Relaxed structures: Ti2N

Films of Ti2N were cut with (10-10), (11-20) or (10-11) faces. Each has the bulk's composition, and bare surfaces. The in-plane lattice was held at the bulk's, and all atoms relaxed.

Ti2N (P-31m), relaxed in PBEsol:
{"group": "P-31m", "cell": {"a": 5.12, "c": 4.724}, "sites": [["N", "1a", 0, 0, 0], ["N", "2d", "1/3", "2/3", 0.5], ["Ti", "6k", 0, 0.3331, 0.253]]}

Ti2N (P-31m), relaxed in r2SCAN+D3(BJ):
{"group": "P-31m", "cell": {"a": 5.134, "c": 4.728}, "sites": [["N", "1a", 0, 0, 0], ["N", "2d", "1/3", "2/3", 0.5], ["Ti", "6k", 0, 0.333, 0.2522]]}

The (10-10) surface of Ti2N (P-31m), 11.8 Å film, relaxed in r2SCAN:
24
Lattice="5.1599 0 0 0 4.7521 0 0 0 23.3474" pbc="T T F"
Ti 4.166 1.345 6.497
Ti 0.994 3.407 6.497
N 2.58 2.376 6.655
Ti 1.648 1.079 7.935
N 0 2.376 7.91
Ti 3.512 3.673 7.935
Ti 4.291 1.234 9.448
Ti 0.869 3.518 9.448
N 2.58 0 9.453
Ti 1.726 1.2 10.926
N 0 2.376 10.931
Ti 3.433 3.552 10.926
Ti 4.306 1.2 12.421
N 2.58 2.376 12.416
Ti 0.854 3.552 12.421
N 0 0 13.895
Ti 1.711 1.234 13.899
Ti 3.449 3.518 13.899
Ti 4.228 1.079 15.413
N 2.58 2.376 15.438
Ti 0.932 3.673 15.413
N 0 2.376 16.692
Ti 1.586 1.345 16.85
Ti 3.574 3.407 16.85

The (10-10) surface of Ti2N (P-31m), 11.8 Å film, relaxed in PBEsol:
24
Lattice="5.1195 0 0 0 4.7237 0 0 0 23.3474" pbc="T T F"
Ti 4.143 1.333 6.543
Ti 0.976 3.39 6.543
N 2.56 2.362 6.653
Ti 1.646 1.091 7.963
N 0 2.362 7.953
Ti 3.473 3.632 7.963
N 2.56 0 9.468
Ti 4.253 1.228 9.459
Ti 0.866 3.496 9.459
Ti 1.705 1.191 10.934
N 0 2.362 10.94
Ti 3.415 3.533 10.934
Ti 4.265 1.191 12.414
N 2.56 2.362 12.408
Ti 0.855 3.533 12.414
N 0 0 13.879
Ti 1.693 1.228 13.889
Ti 3.426 3.496 13.889
Ti 4.206 1.091 15.385
N 2.56 2.362 15.395
Ti 0.914 3.632 15.385
N 0 2.362 16.694
Ti 1.583 1.333 16.804
Ti 3.536 3.39 16.804

The (10-10) surface of Ti2N (P-31m), 11.8 Å film, relaxed in r2SCAN+D3(BJ):
24
Lattice="5.1338 0 0 0 4.7284 0 0 0 23.3474" pbc="T T F"
Ti 4.149 1.331 6.505
Ti 0.985 3.397 6.505
N 2.567 2.364 6.663
Ti 1.638 1.073 7.943
N 0 2.364 7.92
Ti 3.496 3.656 7.943
N 2.567 0 9.458
Ti 4.267 1.227 9.456
Ti 0.867 3.502 9.456
Ti 1.717 1.191 10.931
N 0 2.364 10.934
Ti 3.417 3.538 10.931
Ti 4.283 1.191 12.416
N 2.567 2.364 12.414
Ti 0.85 3.538 12.416
N 0 0 13.889
Ti 1.7 1.227 13.892
Ti 3.434 3.502 13.892
Ti 4.205 1.073 15.404
N 2.567 2.364 15.428
Ti 0.929 3.656 15.404
N 0 2.364 16.685
Ti 1.582 1.331 16.842
Ti 3.552 3.397 16.842

The (11-20) surface of Ti2N (P-31m), 10.2 Å film, relaxed in r2SCAN:
36
Lattice="4.7521 0 0 0 8.9372 0 0 0 22.3884" pbc="T T F"
Ti 1.286 0 6.671
Ti 1.141 2.977 6.725
Ti 1.141 5.961 6.725
N 2.371 1.493 7.241
N 4.693 4.469 7.213
N 2.371 7.444 7.241
Ti 3.543 0 8.207
Ti 3.525 2.967 8.173
Ti 3.525 5.97 8.173
Ti 1.169 1.492 9.074
Ti 1.195 4.469 9.055
Ti 1.169 7.445 9.074
N 4.733 0 9.919
N 2.382 2.99 9.906
N 2.382 5.947 9.906
Ti 3.534 1.493 10.753
Ti 3.576 4.469 10.757
Ti 3.534 7.444 10.753
Ti 1.176 0 11.631
Ti 1.219 2.976 11.636
Ti 1.219 5.962 11.636
N 2.37 1.478 12.483
N 0.019 4.469 12.47
N 2.37 7.459 12.483
Ti 3.557 0 13.334
Ti 3.583 2.976 13.314
Ti 3.583 5.961 13.314
Ti 1.227 1.502 14.215
Ti 1.209 4.469 14.182
Ti 1.227 7.435 14.215
N 2.381 2.976 15.148
N 2.381 5.961 15.148
N 0.059 0 15.175
Ti 3.611 1.492 15.664
Ti 3.467 4.469 15.717
Ti 3.611 7.445 15.664

The (11-20) surface of Ti2N (P-31m), 10.2 Å film, relaxed in PBEsol:
36
Lattice="4.7237 0 0 0 8.8673 0 0 0 22.3884" pbc="T T F"
Ti 1.255 0 6.699
Ti 1.127 2.957 6.761
Ti 1.127 5.91 6.761
N 2.355 1.475 7.277
N 4.647 4.434 7.27
N 2.355 7.392 7.277
Ti 3.522 0 8.197
Ti 3.484 2.95 8.18
Ti 3.484 5.918 8.18
Ti 1.165 1.483 9.095
Ti 1.174 4.434 9.085
Ti 1.165 7.384 9.095
N 4.7 0 9.918
N 2.364 2.968 9.917
N 2.364 5.899 9.917
Ti 3.508 1.482 10.75
Ti 3.508 7.386 10.75
Ti 3.553 4.434 10.764
Ti 1.171 0 11.625
Ti 1.215 2.952 11.639
Ti 1.215 5.915 11.639
N 2.36 1.465 12.472
N 0.023 4.434 12.471
N 2.36 7.402 12.472
Ti 3.55 0 13.303
Ti 3.559 2.951 13.294
Ti 3.559 5.917 13.294
Ti 1.239 1.484 14.209
Ti 1.202 4.434 14.191
Ti 1.239 7.383 14.209
N 0.076 0 15.119
N 2.369 2.959 15.111
N 2.369 5.909 15.111
Ti 3.597 1.477 15.627
Ti 3.597 7.391 15.627
Ti 3.468 4.434 15.689

The (11-20) surface of Ti2N (P-31m), 10.2 Å film, relaxed in r2SCAN+D3(BJ):
36
Lattice="4.7284 0 0 0 8.8921 0 0 0 22.3884" pbc="T T F"
Ti 1.271 0 6.674
Ti 1.135 2.96 6.726
Ti 1.135 5.932 6.726
N 2.364 1.484 7.248
N 4.662 4.446 7.214
N 2.364 7.408 7.248
Ti 3.526 0 8.212
Ti 3.51 2.953 8.184
Ti 3.51 5.939 8.184
Ti 1.163 1.485 9.078
Ti 1.181 4.446 9.058
Ti 1.163 7.407 9.078
N 4.711 0 9.922
N 2.37 2.974 9.909
N 2.37 5.918 9.909
Ti 3.518 1.485 10.756
Ti 3.559 4.446 10.755
Ti 3.518 7.408 10.756
Ti 1.169 0 11.633
Ti 1.21 2.961 11.632
Ti 1.21 5.931 11.632
N 2.359 1.472 12.48
N 0.018 4.446 12.467
N 2.359 7.42 12.48
Ti 3.547 0 13.33
Ti 3.565 2.961 13.31
Ti 3.565 5.931 13.31
Ti 1.219 1.493 14.205
Ti 1.203 4.446 14.177
Ti 1.219 7.399 14.205
N 2.365 2.962 15.141
N 2.365 5.93 15.141
N 0.067 0 15.174
Ti 3.594 1.486 15.662
Ti 3.458 4.446 15.714
Ti 3.594 7.406 15.662

The (10-11) surface of Ti2N (P-31m), 12.9 Å film, relaxed in r2SCAN:
36
Lattice="7.0148 -0.0024 0 -1.8961 4.7989 0 0 0 25.3741" pbc="T T F"
Ti 6.541 0.818 6.639
Ti 1.828 2.439 7.121
N -0.261 2.692 7.129
N 3.249 1.218 7.735
Ti 4.711 2.698 7.665
Ti -0.119 4.573 8.002
N 4.861 4.675 8.333
Ti 2.763 4.769 8.562
Ti -0.11 1.812 9.186
Ti 2.727 2.031 9.724
Ti 5.007 3.856 10.216
N 2.939 3.937 10.501
Ti 0.885 4.064 10.784
N -0.573 2.584 11.062
Ti 5.01 1.053 11.297
N 2.938 1.171 11.591
Ti 0.868 1.296 11.901
Ti 3.102 3.093 12.398
Ti -1.005 3.283 12.977
Ti 3.125 0.282 13.473
N 1.055 0.407 13.784
Ti 5.998 0.523 14.077
N 2.67 3.792 14.312
Ti 1.212 2.313 14.591
N -0.842 2.439 14.873
Ti 4.105 2.518 15.159
Ti -0.629 4.345 15.65
Ti 2.207 4.565 16.188
Ti 6.349 1.605 16.812
N 4.251 1.699 17.041
Ti 2.216 1.803 17.372
N 0.744 0.36 17.639
Ti 4.401 3.676 17.709
N 2.358 3.684 18.245
Ti 0.269 3.937 18.253
Ti 4.467 0.757 18.735

The (10-11) surface of Ti2N (P-31m), 12.9 Å film, relaxed in PBEsol:
36
Lattice="6.9659 0 0 -1.8813 4.7613 0 0 0 25.3741" pbc="T T F"
Ti 6.497 0.805 6.678
Ti 1.793 2.43 7.158
N -0.267 2.676 7.19
Ti 4.677 2.689 7.69
N 3.219 1.216 7.769
Ti -0.131 4.544 8.033
N 4.812 4.639 8.384
Ti 2.731 4.729 8.594
Ti -0.109 1.795 9.206
Ti 2.712 2.01 9.744
Ti 4.964 3.827 10.242
N 2.915 3.907 10.517
Ti 0.877 4.034 10.798
N -0.568 2.558 11.071
Ti 4.965 1.05 11.307
N 2.913 1.164 11.602
Ti 0.862 1.279 11.905
Ti 3.081 3.07 12.397
Ti -0.996 3.258 12.977
Ti 3.104 0.288 13.469
N 1.053 0.404 13.772
Ti 5.967 0.517 14.067
N 2.652 3.77 14.303
Ti 1.208 2.295 14.577
N -0.83 2.421 14.857
Ti 4.087 2.502 15.132
Ti -0.627 4.318 15.63
Ti 2.194 4.533 16.168
Ti 6.319 1.599 16.781
N 4.238 1.689 16.99
Ti 2.216 1.784 17.342
N 0.747 0.351 17.605
Ti 4.373 3.639 17.684
N 2.351 3.652 18.185
Ti 0.292 3.898 18.216
Ti 4.435 0.762 18.696

The (10-11) surface of Ti2N (P-31m), 12.9 Å film, relaxed in r2SCAN+D3(BJ):
36
Lattice="6.9795 -0.0023 0 -1.8865 4.7746 0 0 0 25.3741" pbc="T T F"
Ti 6.502 0.806 6.648
Ti 1.82 2.427 7.126
N -0.261 2.677 7.139
N 3.236 1.206 7.744
Ti 4.687 2.684 7.679
Ti -0.118 4.55 8.019
N 4.835 4.652 8.348
Ti 2.748 4.74 8.58
Ti -0.106 1.804 9.196
Ti 2.71 2.016 9.73
Ti 4.984 3.838 10.227
N 2.925 3.915 10.51
Ti 0.879 4.042 10.793
N -0.57 2.57 11.067
Ti 4.987 1.046 11.306
N 2.924 1.166 11.594
Ti 0.862 1.288 11.903
Ti 3.091 3.077 12.4
Ti -1.004 3.267 12.974
Ti 3.112 0.282 13.472
N 1.05 0.404 13.78
Ti 5.966 0.521 14.068
N 2.657 3.775 14.307
Ti 1.207 2.302 14.581
N -0.839 2.43 14.864
Ti 4.082 2.504 15.147
Ti -0.623 4.328 15.644
Ti 2.193 4.54 16.178
Ti 6.318 1.602 16.794
N 4.231 1.691 17.026
Ti 2.205 1.795 17.355
N 0.738 0.364 17.631
Ti 4.379 3.658 17.695
N 2.348 3.667 18.235
Ti 0.267 3.918 18.248
Ti 4.451 0.762 18.726
